Relaxed structures: ZrTiSe3Te

In ZrTiSe3Te, one Ti atom in 4 was replaced by Al, Sn or Hf. All runs used one cell of 24 atoms, in which the atoms and the lattice relaxed.

ZrTiSe3Te (Pm), relaxed in r2SCAN+D3(BJ) (VASP) (doubtful: two programs disagree under rev-vdW-DF2):
{"group": "Pm", "cell": {"a": 6.307, "b": 3.701, "c": 6.449, "beta": 90.0}, "sites": [["Se", "1a", 0.7427, 0, 0.32], ["Se", "1b", 0.234, 0.5, 0.1573], ["Se", "1b", 0.7618, 0.5, 0.8454], ["Te", "1a", 0.2827, 0, 0.678], ["Ti", "1a", 0.9951, 0, 0.0052], ["Zr", "1b", 0.9837, 0.5, 0.4941]]}

ZrTiSe3Te (Pm), relaxed in rev-vdW-DF2 (VASP) (doubtful: two programs disagree under rev-vdW-DF2):
{"group": "Pm", "cell": {"a": 6.284, "b": 3.673, "c": 6.403, "beta": 90.0}, "sites": [["Se", "1a", 0.2637, 0, 0.6799], ["Se", "1b", 0.2438, 0.5, 0.155], ["Se", "1b", 0.7597, 0.5, 0.8429], ["Te", "1a", 0.7113, 0, 0.3218], ["Ti", "1a", 0.006, 0, 0.9941], ["Zr", "1b", 0.0155, 0.5, 0.5063]]}

Al substituting for Ti in ZrTiSe3Te (Pm), 1 in 4, relaxed in r2SCAN+D3(BJ) (VASP):
24
Lattice="-6.4681 0 -6.3534 6.4835 0 -6.3201 0.0077 -7.3682 -6.3368" pbc="T T T"
Se 1.042 -5.53 -14.144
Zr -3.292 -5.53 -12.565
Ti 0.047 -3.694 -12.631
Zr 3.217 -5.524 -12.544
Se -0.994 -5.531 -11.178
Se 5.494 -5.528 -11.189
Se -0.982 -1.841 -11.206
Se -4.393 -3.681 -11.047
Se 2.083 -3.687 -11.03
Te -2.06 -3.684 -8.131
Te 4.416 -3.684 -8.114
Te -2.068 0 -8.132
Te 4.376 0 -8.125
Se 1.051 -5.509 -7.809
Se -5.425 -1.859 -7.825
Se 1.034 -1.838 -7.807
Al -6.423 0 -6.367
Ti 0.04 -3.674 -6.294
Ti 0.042 0 -6.302
Zr -3.3 -1.838 -6.228
Zr 3.21 -1.844 -6.207
Se -1.001 -1.837 -4.841
Se -4.411 0 -4.718
Se 2.076 0 -4.698

Al substituting for Ti in ZrTiSe3Te (Pm), 1 in 4, relaxed in rev-vdW-DF2 (VASP):
24
Lattice="-6.4366 0 -6.2981 6.4495 0 -6.2627 0.0065 -7.3554 -6.2804" pbc="T T T"
Se 1.029 -5.522 -14.061
Zr -3.277 -5.518 -12.463
Ti 0.045 -3.706 -12.51
Zr 3.192 -5.51 -12.436
Se 5.462 -5.509 -11.054
Se -0.981 -1.846 -11.071
Se -0.99 -5.525 -11.038
Se -4.372 -3.677 -10.908
Se 2.071 -3.679 -10.891
Te -2.05 -3.678 -8.093
Te 4.393 -3.677 -8.076
Te -2.061 0 -8.096
Te 4.341 0 -8.088
Se 1.046 -5.487 -7.782
Se -5.397 -1.868 -7.799
Se 1.022 -1.833 -7.78
Al -6.382 0 -6.311
Ti 0.038 -3.649 -6.23
Zr -3.284 -1.837 -6.183
Zr 3.185 -1.845 -6.156
Ti 0.042 0 -6.242
Se -0.996 -1.83 -4.758
Se -4.372 0 -4.63
Se 2.068 0 -4.616

Sn substituting for Ti in ZrTiSe3Te (Pm), 1 in 4, relaxed in r2SCAN+D3(BJ) (VASP):
24
Lattice="-6.5069 0 -6.3384 6.5307 0 -6.3133 0.0119 -7.5056 -6.3259" pbc="T T T"
Se 1.049 -5.651 -14.107
Ti 0.051 -3.814 -12.611
Zr -3.249 -5.62 -12.547
Zr 3.213 -5.603 -12.501
Se -0.973 -5.647 -11.143
Se 5.5 -5.539 -11.134
Se -1.019 -1.967 -11.146
Se -4.416 -3.769 -11.036
Se 2.103 -3.736 -11.024
Te 4.243 0 -8.153
Te -2.069 -3.76 -8.085
Te 4.45 -3.745 -8.072
Te -2.075 0 -8.089
Se 1.135 -5.486 -7.85
Se -5.383 -2.02 -7.863
Se 1.037 -1.855 -7.782
Ti 0.039 -3.691 -6.285
Ti 0.042 0 -6.281
Zr -3.261 -1.885 -6.221
Zr 3.202 -1.903 -6.175
Se -0.985 -1.859 -4.817
Se -4.362 0 -4.7
Se 2.105 0 -4.692
Sn 0.002 0 -0.112

Sn substituting for Ti in ZrTiSe3Te (Pm), 1 in 4, relaxed in rev-vdW-DF2 (VASP):
24
Lattice="-6.4854 0 -6.2897 6.5024 0 -6.258 0.0085 -7.4761 -6.2738" pbc="T T T"
Se 1.027 -5.641 -14.036
Ti 0.055 -3.815 -12.495
Zr -3.249 -5.596 -12.443
Zr 3.193 -5.58 -12.408
Se -0.977 -5.635 -11.009
Se 5.448 -5.473 -11.004
Se -1.046 -2.003 -11.02
Se -4.407 -3.752 -10.903
Se 2.087 -3.724 -10.887
Te -2.053 -3.748 -8.062
Te -2.074 0 -8.061
Te 4.174 0 -8.146
Te 4.441 -3.729 -8.046
Se 1.151 -5.41 -7.827
Se -5.343 -2.066 -7.843
Se 1.018 -1.835 -7.762
Ti 0.046 -3.661 -6.221
Zr -3.258 -1.88 -6.169
Ti 0.044 0 -6.212
Zr 3.184 -1.896 -6.134
Se -0.985 -1.842 -4.735
Se -4.308 0 -4.603
Se 2.102 0 -4.612
Sn 0.002 0 -0.123

Hf substituting for Ti in ZrTiSe3Te (Pm), 1 in 4, relaxed in r2SCAN+D3(BJ) (VASP):
24
Lattice="-6.4891 0 -6.3546 6.5037 0 -6.3204 0.0073 -7.4525 -6.3375" pbc="T T T"
Se 1.035 -5.592 -14.139
Zr -3.253 -5.575 -12.591
Zr 3.208 -5.589 -12.558
Ti 0.049 -3.749 -12.648
Hf 0.047 0 -12.636
Se -0.989 -5.595 -11.181
Se 5.468 -5.531 -11.13
Se -4.407 -3.732 -11.075
Se 2.089 -3.721 -11.058
Se -1.028 -1.921 -11.147
Te -2.076 -3.736 -8.116
Te 4.42 -3.716 -8.099
Te -2.072 0 -8.122
Te 4.344 0 -8.131
Se 1.068 -5.538 -7.833
Se -5.428 -1.914 -7.85
Se 1.028 -1.86 -7.801
Ti 0.041 -3.704 -6.31
Zr -3.26 -1.877 -6.253
Ti 0.033 0 -6.308
Zr 3.201 -1.864 -6.22
Se -0.997 -1.857 -4.843
Se -4.352 0 -4.714
Se 2.079 0 -4.713

Hf substituting for Ti in ZrTiSe3Te (Pm), 1 in 4, relaxed in rev-vdW-DF2 (VASP):
24
Lattice="-6.4408 0 -6.3289 6.4556 0 -6.2952 0.0074 -7.4013 -6.312" pbc="T T T"
Se 1.025 -5.554 -14.122
Ti 0.053 -3.725 -12.588
Hf 0.05 0 -12.584
Zr -3.227 -5.538 -12.544
Zr 3.183 -5.549 -12.512
Se -0.983 -5.557 -11.099
Se -1.023 -1.91 -11.065
Se 5.425 -5.491 -11.048
Se -4.373 -3.707 -10.99
Se 2.075 -3.695 -10.974
Te -2.062 -3.71 -8.121
Te 4.387 -3.691 -8.104
Te -2.056 0 -8.126
Te 4.311 0 -8.138
Se -5.39 -1.905 -7.861
Se 1.058 -5.497 -7.844
Se 1.018 -1.847 -7.81
Ti 0.046 -3.677 -6.276
Ti 0.04 0 -6.276
Zr -3.235 -1.863 -6.232
Zr 3.175 -1.852 -6.2
Se -0.991 -1.844 -4.787
Se -4.317 0 -4.654
Se 2.064 0 -4.655
